Computed properties of Sr2TiBiS6 (R-3)

Sr2TiBiS6 was built from Sr2TiBiO6 (R-3) by replacing O by S.

How was it computed?
r2SCAN: meta-GGA DFT (VASP), gave the structure
HSE06: hybrid DFT (VASP), at the r2SCAN geometry
PBEsol: plane-wave DFT (VASP), relaxed for itself

Computing times, on virtual CPUs of a shared Intel Xeon server
Method | k-points | One run
r2SCAN (VASP) | 6×6×6 | not given
r2SCAN (GPAW) | 6×6×6 | 9 min on 8 CPUs
PBEsol (VASP) | 6×6×6 | not given
OFR2 (VASP) | 6×6×6 | not given
HSE06 (VASP) | 6×6×6 | not given
One run is the wall time to compute the 10-atom cell from scratch, at fixed geometry with those k-points, plus any analysis of its bands, orbitals and charges, which differs between methods. HSE06 (VASP) takes its exact exchange from every second k-point along each axis.

A machine-learned potential finds that this structure, once disturbed, distorts and gains at least 86 meV per atom. The formation energy's elemental references include the S8 molecule. HSE06 tends to make a metal's bands too wide and its moments too large, so a GGA is often nearer to measurement. The density of states is a broadened average over interpolated bands, and can be 20% or more from the value at the Fermi level itself.

Where are the atoms?
The crystal is trigonal (R-3). Its primitive cell in extended XYZ format, in Å:
10
Lattice="3.5927 2.0742 5.4943 -3.5927 2.0742 5.4943 0 -4.1484 5.4943" pbc="T T T"
S -1.318 -1.533 9.591
S 1.318 1.533 6.892
S 1.986 -0.374 9.591
S -1.986 0.374 6.892
S -0.669 1.908 9.591
S 0.669 -1.908 6.892
Ti 0 0 8.241
Sr 0 0 4.447
Sr 0 0 12.035
Bi 0 0 0

What is known of its stability?
At 0 K, the machine-learned potential MACE-MPA-0 finds it unstable, with imaginary vibration at the zone centre (down to 90i cm⁻¹).

What does the calculation predict?
Property | r2SCAN | HSE06 | PBEsol
Formation energy (eV/atom) | −1.385 | n/a | −1.222
Volume per atom (Å³) | 24.57 | n/a | 23.85
Density of states at E_F (states/eV per atom) | 0.53 | 0.40 | 0.56

It has no band gap in r2SCAN, and the states at the Fermi level are mainly S p. It has none in HSE06 either.